Relaxed structures: MgPd6Ag5

One point defect at a time was put into MgPd6Ag5: Pd vacancy (next to 6 Ag, 2 Mg and 4 Pd); Pd vacancy (next to 7 Ag, 1 Mg and 4 Pd); Ag vacancy (site 1 of 3). The perfect cell has 36 atoms. Its lattice was held, and the atoms relaxed.

MgPd6Ag5 (C2/m), relaxed in r2SCAN:
{"group": "C2/m", "cell": {"a": 4.054, "b": 12.21, "c": 7.729, "beta": 90.0}, "sites": [["Ag", "2c", 0, 0, 0.5], ["Ag", "4g", 0, 0.332, 0], ["Ag", "4h", 0, 0.3341, 0.5], ["Mg", "2a", 0, 0, 0], ["Pd", "4i", 0.0002, 0.5, 0.7569], ["Pd", "8j", 0, 0.1653, 0.2477]]}

MgPd6Ag5 (C2/m), relaxed in PBEsol:
{"group": "C2/m", "cell": {"a": 3.997, "b": 12.01, "c": 7.747, "beta": 90.0}, "sites": [["Ag", "2c", 0, 0, 0.5], ["Ag", "4g", 0, 0.3323, 0], ["Ag", "4h", 0, 0.3339, 0.5], ["Mg", "2a", 0, 0, 0], ["Pd", "4i", 0.0002, 0.5, 0.7548], ["Pd", "8j", 0, 0.1659, 0.7517]]}

MgPd6Ag5 (C2/m), relaxed in r2SCAN+D3(BJ):
{"group": "C2/m", "cell": {"a": 4.021, "b": 12.109, "c": 7.689, "beta": 90.0}, "sites": [["Ag", "2c", 0, 0, 0.5], ["Ag", "4g", 0, 0.3322, 0], ["Ag", "4h", 0, 0.334, 0.5], ["Mg", "2a", 0, 0, 0], ["Pd", "4i", 0.0002, 0.5, 0.7568], ["Pd", "8j", 0, 0.1653, 0.2476]]}

A neutral Pd vacancy (next to 6 Ag, 2 Mg and 4 Pd) in MgPd6Ag5 (C2/m), 36-atom cell, relaxed in r2SCAN:
35
Lattice="-6.0803 -6.105 0 6.0803 -6.105 0 -4.0535 0 7.7294" pbc="T T T"
Ag 0.004 -8.154 0
Ag -4.049 -8.128 0.042
Mg -6.072 -6.105 0.018
Mg -2.037 -6.105 0.043
Ag -4.049 -4.082 0.042
Ag 0.004 -4.056 0
Pd -0.006 -10.192 1.905
Pd -2.021 -8.124 1.915
Pd 2.027 -8.13 1.917
Pd -0.003 -6.105 1.887
Pd 4.06 -6.105 1.872
Pd -2.021 -4.086 1.915
Pd 2.027 -4.08 1.917
Pd -0.006 -2.018 1.905
Ag -4.059 -8.108 3.826
Ag -6.052 -6.105 3.82
Ag -2.056 -6.105 3.83
Ag -4.059 -4.102 3.826
Ag -2.025 -10.19 3.865
Ag 0.005 -8.136 3.871
Ag 2.03 -6.105 3.87
Ag 0.005 -4.074 3.871
Ag -2.025 -2.02 3.865
Pd -4.041 -10.193 5.826
Pd -6.082 -8.106 5.817
Pd -2.037 -8.124 5.804
Pd -4.059 -6.105 5.834
Pd -0.006 -6.105 5.847
Pd -6.082 -4.104 5.817
Pd -2.037 -4.086 5.804
Pd -4.041 -2.017 5.826
Pd -8.098 -6.105 5.875
Ag -6.089 -10.153 7.722
Mg -2.029 -6.105 7.727
Ag -6.089 -2.057 7.722

A neutral Pd vacancy (next to 6 Ag, 2 Mg and 4 Pd) in MgPd6Ag5 (C2/m), 36-atom cell, relaxed in PBEsol:
35
Lattice="-5.995 -6.0048 0 5.995 -6.0048 0 -3.9967 0 7.7467" pbc="T T T"
Ag -3.993 -8.002 0.036
Ag 0.001 -8.014 0
Mg -5.977 -6.005 0.028
Mg -2.019 -6.005 0.05
Ag -3.993 -4.008 0.036
Ag 0.001 -3.995 0
Pd -0.004 -10.014 1.917
Pd -1.995 -8.001 1.925
Pd 1.999 -8.001 1.927
Pd -0.003 -6.005 1.907
Pd 4.003 -6.005 1.894
Pd -1.995 -4.009 1.925
Pd 1.999 -4.009 1.927
Pd -0.004 -1.996 1.917
Ag -4.001 -7.977 3.836
Ag -5.969 -6.005 3.83
Ag -2.026 -6.005 3.839
Ag -4.001 -4.032 3.836
Ag -1.997 -10.02 3.874
Ag 0.004 -8.002 3.879
Ag 2.002 -6.005 3.879
Ag 0.004 -4.007 3.879
Ag -1.997 -1.989 3.874
Pd -3.986 -10.017 5.833
Pd -5.997 -7.983 5.824
Pd -2.007 -7.994 5.812
Pd -4.006 -6.005 5.832
Pd -0.002 -6.005 5.846
Pd -5.997 -4.027 5.824
Pd -2.007 -4.016 5.812
Pd -3.986 -1.992 5.833
Pd -7.985 -6.005 5.869
Ag -6.001 -9.992 7.741
Mg -2 -6.005 7.744
Ag -6.001 -2.018 7.741

A neutral Pd vacancy (next to 6 Ag, 2 Mg and 4 Pd) in MgPd6Ag5 (C2/m), 36-atom cell, relaxed in r2SCAN+D3(BJ):
35
Lattice="-6.0308 -6.0547 0 6.0308 -6.0547 0 -4.0205 0 7.6888" pbc="T T T"
Ag -4.017 -8.05 0.045
Ag 0.004 -8.086 0.001
Mg -6.019 -6.055 0.021
Mg -2.024 -6.055 0.046
Ag -4.017 -4.059 0.045
Ag 0.004 -4.024 0.001
Pd -0.003 -10.113 1.894
Pd -2.008 -8.051 1.904
Pd 2.011 -8.065 1.906
Pd -0.001 -6.055 1.878
Pd 4.025 -6.055 1.862
Pd -2.008 -4.058 1.904
Pd 2.011 -4.045 1.906
Pd -0.003 -1.996 1.894
Ag -2.009 -10.104 3.842
Ag 0.005 -8.07 3.849
Ag -4.025 -8.038 3.803
Ag -6 -6.055 3.797
Ag -2.041 -6.055 3.81
Ag 2.013 -6.055 3.849
Ag -4.025 -4.072 3.803
Ag 0.005 -4.039 3.849
Ag -2.009 -2.006 3.842
Pd -4.009 -10.108 5.795
Pd -2.02 -8.059 5.776
Pd -6.033 -8.039 5.787
Pd -8.032 -6.055 5.837
Pd -4.027 -6.055 5.806
Pd -0.006 -6.055 5.816
Pd -6.033 -4.07 5.787
Pd -2.02 -4.05 5.776
Pd -4.009 -2.001 5.795
Ag -6.04 -10.07 7.683
Mg -2.012 -6.055 7.687
Ag -6.04 -2.04 7.683

A neutral Pd vacancy (next to 7 Ag, 1 Mg and 4 Pd) in MgPd6Ag5 (C2/m), 36-atom cell, relaxed in r2SCAN:
35
Lattice="-6.0803 -6.105 0 6.0803 -6.105 0 -4.0535 0 7.7294" pbc="T T T"
Mg 0.001 -12.205 0.002
Mg 2.028 -6.101 0.019
Ag 0.037 -4.05 0.036
Ag 2.032 -2.077 0.044
Ag -2.062 -10.157 0.053
Pd -0.009 -10.193 1.921
Pd -2.017 -8.111 1.925
Pd 2.026 -8.117 1.91
Pd -4.051 -6.109 1.881
Pd -0.001 -6.111 1.87
Pd 4.054 -6.113 1.877
Pd -2.018 -4.089 1.907
Pd -0.009 -2.007 1.914
Ag -2.061 -10.184 3.826
Ag -4.058 -8.153 3.83
Ag 2.023 -6.078 3.824
Ag 0.033 -4.077 3.812
Ag 0.009 -8.127 3.873
Ag -6.079 -6.107 3.872
Ag -2.022 -6.098 3.869
Ag -4.05 -4.078 3.866
Ag -2.03 -2.031 3.864
Pd -4.063 -10.19 5.803
Pd -6.085 -8.142 5.816
Pd -2.034 -8.13 5.804
Pd -8.119 -6.107 5.843
Pd -6.082 -4.089 5.815
Pd -2.016 -4.088 5.83
Pd -4.042 -2.018 5.825
Pd -4.049 -6.101 5.862
Pd 0.006 -6.087 5.854
Ag -2.031 -10.161 7.729
Ag -4.058 -8.165 7.728
Mg -6.084 -6.103 7.719
Ag -6.083 -2.053 7.721

A neutral Pd vacancy (next to 7 Ag, 1 Mg and 4 Pd) in MgPd6Ag5 (C2/m), 36-atom cell, relaxed in PBEsol:
35
Lattice="-5.995 -6.0048 0 5.995 -6.0048 0 -3.9967 0 7.7467" pbc="T T T"
Ag -2.024 -9.993 0.046
Ag -0.002 -8.025 -0.001
Mg -5.993 -6.002 0.001
Mg 2 -5.988 0.034
Ag 0.027 -3.986 0.031
Ag 2.003 -2.039 0.039
Pd -0.006 -10.019 1.931
Pd -1.992 -7.989 1.931
Pd 1.998 -7.992 1.922
Pd -3.995 -6.01 1.901
Pd -0.006 -6.01 1.893
Pd 4.003 -6.012 1.901
Pd -1.992 -4.014 1.917
Pd -0.005 -1.985 1.923
Ag -2.028 -10.015 3.837
Ag -4 -8.022 3.839
Ag 1.995 -5.98 3.833
Ag 0.028 -4.009 3.826
Ag 0.006 -7.996 3.88
Ag -5.992 -6.007 3.879
Ag -1.996 -6 3.877
Ag -3.994 -4.01 3.876
Ag -2 -2 3.874
Pd -4.003 -10.016 5.81
Pd -5.998 -8.013 5.824
Pd -2.005 -8 5.815
Pd -8.004 -6.006 5.837
Pd 0.004 -5.989 5.85
Pd -5.998 -4.014 5.821
Pd -1.989 -4.014 5.837
Pd -3.988 -1.991 5.831
Pd -3.991 -6.002 5.858
Ag -2.002 -9.997 7.745
Mg -5.999 -6.004 7.738
Ag -5.999 -2.014 7.741

A neutral Pd vacancy (next to 7 Ag, 1 Mg and 4 Pd) in MgPd6Ag5 (C2/m), 36-atom cell, relaxed in r2SCAN+D3(BJ):
35
Lattice="-6.0308 -6.0547 0 6.0308 -6.0547 0 -4.0205 0 7.6888" pbc="T T T"
Mg 0 -12.105 0.003
Ag -0.005 -8.095 0
Mg 2.012 -6.047 0.023
Ag 0.042 -4.018 0.038
Ag 2.015 -2.06 0.045
Ag -2.052 -10.075 0.056
Pd -0.01 -10.11 1.911
Pd 2.009 -8.052 1.9
Pd -2.003 -8.047 1.915
Pd -4.018 -6.058 1.872
Pd 0.005 -6.057 1.861
Pd 4.015 -6.059 1.869
Pd -2.001 -4.056 1.895
Pd -0.006 -1.993 1.903
Ag -2.048 -10.099 3.804
Ag -4.025 -8.09 3.807
Ag -2.005 -6.049 3.847
Ag 2.007 -6.025 3.802
Ag -4.017 -4.045 3.846
Ag 0.037 -4.042 3.788
Ag -2.013 -2.015 3.843
Ag 0.008 -8.061 3.853
Ag -6.031 -6.056 3.851
Pd -4.032 -10.106 5.777
Pd -6.036 -8.075 5.786
Pd -2.017 -8.062 5.774
Pd -8.053 -6.057 5.812
Pd -4.016 -6.051 5.83
Pd 0.006 -6.036 5.823
Pd -6.031 -4.055 5.786
Pd -1.998 -4.053 5.795
Pd -4.009 -2.001 5.794
Ag -2.015 -10.079 7.688
Mg -6.033 -6.053 7.68
Ag -6.032 -2.034 7.682

A neutral Ag vacancy (site 1 of 3) in MgPd6Ag5 (C2/m), 36-atom cell, relaxed in r2SCAN:
{"group": "C2/m", "cell": {"a": 12.161, "b": 12.21, "c": 8.728, "beta": 117.67}, "sites": [["Ag", "4g", 0, 0.1678, 0], ["Ag", "4h", 0, 0.332, 0.5], ["Ag", "4i", 0.1682, 0.5, 0.5], ["Ag", "8j", 0.1636, 0.1624, 0.5002], ["Ag", "8j", 0.166, 0.3314, 0.9978], ["Mg", "2b", 0, 0.5, 0], ["Mg", "4i", 0.1679, 0, 0.006], ["Pd", "4i", 0.079, 0, 0.2448], ["Pd", "4i", 0.0843, 0.5, 0.7541], ["Pd", "4i", 0.2489, 0.5, 0.2415], ["Pd", "8j", 0.084, 0.334, 0.2496], ["Pd", "8j", 0.084, 0.1618, 0.7515], ["Pd", "8j", 0.2494, 0.1663, 0.2504]]}

A neutral Ag vacancy (site 1 of 3) in MgPd6Ag5 (C2/m), 36-atom cell, relaxed in PBEsol:
{"group": "C2/m", "cell": {"a": 11.99, "b": 12.01, "c": 8.717, "beta": 117.29}, "sites": [["Ag", "4g", 0, 0.1675, 0], ["Ag", "4h", 0, 0.3322, 0.5], ["Ag", "4i", 0.1681, 0.5, 0.4999], ["Ag", "8j", 0.1637, 0.1628, 0.5002], ["Ag", "8j", 0.1662, 0.3318, 0.9982], ["Mg", "2b", 0, 0.5, 0], ["Mg", "4i", 0.1676, 0, 0.0053], ["Pd", "4i", 0.0797, 0, 0.2472], ["Pd", "4i", 0.0838, 0.5, 0.7524], ["Pd", "4i", 0.2497, 0, 0.7555], ["Pd", "8j", 0.0837, 0.1629, 0.7507], ["Pd", "8j", 0.084, 0.3335, 0.2502], ["Pd", "8j", 0.2496, 0.1668, 0.2509]]}

A neutral Ag vacancy (site 1 of 3) in MgPd6Ag5 (C2/m), 36-atom cell, relaxed in r2SCAN+D3(BJ):
{"group": "C2/m", "cell": {"a": 12.062, "b": 12.109, "c": 8.677, "beta": 117.61}, "sites": [["Ag", "4g", 0, 0.1675, 0], ["Ag", "4h", 0, 0.3321, 0.5], ["Ag", "4i", 0.168, 0.5, 0.4999], ["Ag", "8j", 0.1635, 0.1624, 0.5003], ["Ag", "8j", 0.1661, 0.3315, 0.9979], ["Mg", "2b", 0, 0.5, 0], ["Mg", "4i", 0.1678, 0, 0.006], ["Pd", "4i", 0.079, 0, 0.2455], ["Pd", "4i", 0.0843, 0.5, 0.7542], ["Pd", "4i", 0.2494, 0.5, 0.2422], ["Pd", "8j", 0.0839, 0.1615, 0.751], ["Pd", "8j", 0.0839, 0.3339, 0.2495], ["Pd", "8j", 0.2494, 0.1663, 0.2504]]}
